Relaxed structures: MnFeNi6

In MnFeNi6, every Ni atom was replaced by Co, Pd or Pt. Each began in the structure of MnFeNi6, and the atoms and the lattice relaxed within its symmetry.

MnFeNi6 (Fm-3m), spin-polarized, relaxed in PBE:
{"group": "Fm-3m", "cell": {"a": 7.114}, "sites": [["Fe", "4a", 0, 0, 0], ["Mn", "4b", 0, 0, 0.5], ["Ni", "24d", 0, 0.25, 0.25]]}

MnFeNi6 (Fm-3m), spin-polarized, relaxed in r2SCAN:
{"group": "Fm-3m", "cell": {"a": 7.061}, "sites": [["Fe", "4a", 0, 0, 0], ["Mn", "4b", 0, 0, 0.5], ["Ni", "24d", 0, 0.25, 0.25]]}

MnFePd6 (Fm-3m), spin-polarized, relaxed in PBE:
{"group": "Fm-3m", "cell": {"a": 7.809}, "sites": [["Fe", "4a", 0, 0, 0], ["Mn", "4b", 0, 0, 0.5], ["Pd", "24d", 0, 0.25, 0.25]]}

MnFePt6 (Fm-3m), spin-polarized, relaxed in PBE:
{"group": "Fm-3m", "cell": {"a": 7.838}, "sites": [["Fe", "4a", 0, 0, 0], ["Mn", "4b", 0, 0, 0.5], ["Pt", "24d", 0, 0.25, 0.25]]}

MnFePt6 (Fm-3m), spin-polarized, relaxed in r2SCAN:
{"group": "Fm-3m", "cell": {"a": 7.799}, "sites": [["Fe", "4a", 0, 0, 0], ["Mn", "4b", 0, 0, 0.5], ["Pt", "24d", 0, 0.25, 0.25]]}

MnFePt6 (Fm-3m), held on the lattice of MnFeNi6, spin-polarized, relaxed in PBE:
{"group": "Fm-3m", "cell": {"a": 7.114}, "sites": [["Fe", "4a", 0, 0, 0], ["Mn", "4b", 0, 0, 0.5], ["Pt", "24d", 0, 0.25, 0.25]]}
